Relaxed structures: Ti2CoAl3

In Ti2CoAl3, a fraction x of the Al atoms was replaced by Ga. Every composition used one cell of 12 atoms with 6 of these sites, and the atoms and the lattice relaxed.

Ti2CoAl3 (P4/mmm), relaxed in SOGGA (VASP):
{"group": "P4/mmm", "cell": {"a": 2.801, "c": 10.851}, "sites": [["Al", "1d", 0.5, 0.5, 0.5], ["Al", "2h", 0.5, 0.5, 0.1307], ["Co", "1a", 0, 0, 0], ["Ti", "2g", 0, 0, 0.3139]]}

Ti2CoAl3 (P4/mmm), relaxed in BLYP (VASP):
{"group": "P4/mmm", "cell": {"a": 2.854, "c": 11.118}, "sites": [["Al", "1d", 0.5, 0.5, 0.5], ["Al", "2h", 0.5, 0.5, 0.1304], ["Co", "1a", 0, 0, 0], ["Ti", "2g", 0, 0, 0.314]]}

Ti2CoAl3 (P4/mmm), relaxed in r2SCAN+rVV10 (our DFT code):
{"group": "P4/mmm", "cell": {"a": 2.805, "c": 10.935}, "sites": [["Al", "1d", 0.5, 0.5, 0.5], ["Al", "2h", 0.5, 0.5, 0.13], ["Co", "1a", 0, 0, 0], ["Ti", "2g", 0, 0, 0.3131]]}

Ti2CoAl3 (P4/mmm), relaxed in HSE06 (our DFT code):
{"group": "P4/mmm", "cell": {"a": 2.792, "c": 11.053}, "sites": [["Al", "1d", 0.5, 0.5, 0.5], ["Al", "2h", 0.5, 0.5, 0.1298], ["Co", "1a", 0, 0, 0], ["Ti", "2g", 0, 0, 0.3117]]}

Ti4Co2Al5Ga (I4/mmm), spin-polarized, relaxed in PBEsol (our DFT code):
{"group": "I4/mmm", "cell": {"a": 3.956, "c": 21.681}, "sites": [["Al", "2a", 0, 0, 0], ["Al", "4e", 0, 0, 0.1843], ["Al", "4e", 0, 0, 0.3157], ["Co", "4d", 0, 0.5, 0.25], ["Ga", "2b", 0, 0, 0.5], ["Ti", "8g", 0, 0.5, 0.0921]]}

Ti4Co2Al5Ga (I4/mmm), spin-polarized, relaxed in HSE06 (our DFT code):
{"group": "I4/mmm", "cell": {"a": 4.022, "c": 21.447}, "sites": [["Al", "2a", 0, 0, 0], ["Al", "4e", 0, 0, 0.1851], ["Al", "4e", 0, 0, 0.315], ["Co", "4d", 0, 0.5, 0.25], ["Ga", "2b", 0, 0, 0.5], ["Ti", "8g", 0, 0.5, 0.0921]]}

Ti4Co2Al3Ga3 (I4/mmm), spin-polarized, relaxed in PBEsol (our DFT code):
{"group": "I4/mmm", "cell": {"a": 3.952, "c": 21.594}, "sites": [["Al", "2a", 0, 0, 0], ["Al", "4e", 0, 0, 0.3151], ["Co", "4d", 0, 0.5, 0.25], ["Ga", "2b", 0, 0, 0.5], ["Ga", "4e", 0, 0, 0.1816], ["Ti", "8g", 0, 0.5, 0.0929]]}

Ti4Co2Al3Ga3 (I4/mmm), spin-polarized, relaxed in SOGGA (VASP) (doubtful):
{"group": "I4/mmm", "cell": {"a": 3.943, "c": 21.546}, "sites": [["Al", "2a", 0, 0, 0], ["Al", "4e", 0, 0, 0.3152], ["Co", "4d", 0, 0.5, 0.25], ["Ga", "2b", 0, 0, 0.5], ["Ga", "4e", 0, 0, 0.1817], ["Ti", "8g", 0, 0.5, 0.0929]]}

Ti4Co2Al3Ga3 (I4/mmm), spin-polarized, relaxed in BLYP (VASP):
{"group": "I4/mmm", "cell": {"a": 4.045, "c": 22.161}, "sites": [["Al", "2a", 0, 0, 0], ["Al", "4e", 0, 0, 0.3148], ["Co", "4d", 0, 0.5, 0.25], ["Ga", "2b", 0, 0, 0.5], ["Ga", "4e", 0, 0, 0.181], ["Ti", "8g", 0, 0.5, 0.0927]]}

Ti4Co2Al3Ga3 (I4/mmm), spin-polarized, relaxed in r2SCAN+rVV10 (our DFT code):
{"group": "I4/mmm", "cell": {"a": 3.991, "c": 21.409}, "sites": [["Al", "2a", 0, 0, 0], ["Al", "4e", 0, 0, 0.3143], ["Co", "4d", 0, 0.5, 0.25], ["Ga", "2b", 0, 0, 0.5], ["Ga", "4e", 0, 0, 0.1824], ["Ti", "8g", 0, 0.5, 0.0932]]}

Ti4Co2Al3Ga3 (I4/mmm), spin-polarized, relaxed in HSE06 (our DFT code) (doubtful):
{"group": "I4/mmm", "cell": {"a": 4.005, "c": 21.719}, "sites": [["Al", "2a", 0, 0, 0], ["Al", "4e", 0, 0, 0.3158], ["Co", "4d", 0, 0.5, 0.25], ["Ga", "2b", 0, 0, 0.5], ["Ga", "4e", 0, 0, 0.1807], ["Ti", "8g", 0, 0.5, 0.0914]]}

Ti4Co2AlGa5 (I4mm), spin-polarized, relaxed in PBEsol (our DFT code):
{"group": "I4mm", "cell": {"a": 3.963, "c": 21.305}, "sites": [["Al", "2a", 0, 0, 0.9345], ["Co", "4b", 0, 0.5, 0.0006], ["Ga", "2a", 0, 0, 0.0684], ["Ga", "2a", 0, 0, 0.2494], ["Ga", "2a", 0, 0, 0.4311], ["Ga", "2a", 0, 0, 0.5685], ["Ga", "2a", 0, 0, 0.7495], ["Ti", "4b", 0, 0.5, 0.1574], ["Ti", "4b", 0, 0.5, 0.3414]]}

Ti4Co2AlGa5 (I4mm), spin-polarized, relaxed in HSE06 (our DFT code) (doubtful):
{"group": "I4mm", "cell": {"a": 4.013, "c": 21.603}, "sites": [["Al", "2a", 0, 0, 0.9331], ["Co", "4b", 0, 0.5, 0], ["Ga", "2a", 0, 0, 0.0694], ["Ga", "2a", 0, 0, 0.2498], ["Ga", "2a", 0, 0, 0.4298], ["Ga", "2a", 0, 0, 0.5693], ["Ga", "2a", 0, 0, 0.7497], ["Ti", "4b", 0, 0.5, 0.1598], ["Ti", "4b", 0, 0.5, 0.3396]]}

Ti2CoGa3 (P4/mmm), spin-polarized, relaxed in r2SCAN (our DFT code):
{"group": "P4/mmm", "cell": {"a": 2.842, "c": 10.555}, "sites": [["Co", "1a", 0, 0, 0], ["Ga", "1d", 0.5, 0.5, 0.5], ["Ga", "2h", 0.5, 0.5, 0.1347], ["Ti", "2g", 0, 0, 0.314]]}

Ti2CoGa3 (P4/mmm), spin-polarized, relaxed in PBEsol (our DFT code):
{"group": "P4/mmm", "cell": {"a": 2.809, "c": 10.587}, "sites": [["Co", "1a", 0, 0, 0], ["Ga", "1d", 0.5, 0.5, 0.5], ["Ga", "2h", 0.5, 0.5, 0.1367], ["Ti", "2g", 0, 0, 0.3149]]}

Ti2CoGa3 (P4/mmm), spin-polarized, relaxed in SOGGA (VASP):
{"group": "P4/mmm", "cell": {"a": 2.802, "c": 10.554}, "sites": [["Co", "1a", 0, 0, 0], ["Ga", "1d", 0.5, 0.5, 0.5], ["Ga", "2h", 0.5, 0.5, 0.1366], ["Ti", "2g", 0, 0, 0.3149]]}

Ti2CoGa3 (P4/mmm), spin-polarized, relaxed in r2SCAN+rVV10 (our DFT code):
{"group": "P4/mmm", "cell": {"a": 2.832, "c": 10.526}, "sites": [["Co", "1a", 0, 0, 0], ["Ga", "1d", 0.5, 0.5, 0.5], ["Ga", "2h", 0.5, 0.5, 0.1349], ["Ti", "2g", 0, 0, 0.314]]}

Ti2CoGa3 (P4/mmm), spin-polarized, relaxed in HSE06 (our DFT code):
{"group": "P4/mmm", "cell": {"a": 2.834, "c": 10.861}, "sites": [["Co", "1a", 0, 0, 0], ["Ga", "1d", 0.5, 0.5, 0.5], ["Ga", "2h", 0.5, 0.5, 0.138], ["Ti", "2g", 0, 0, 0.315]]}
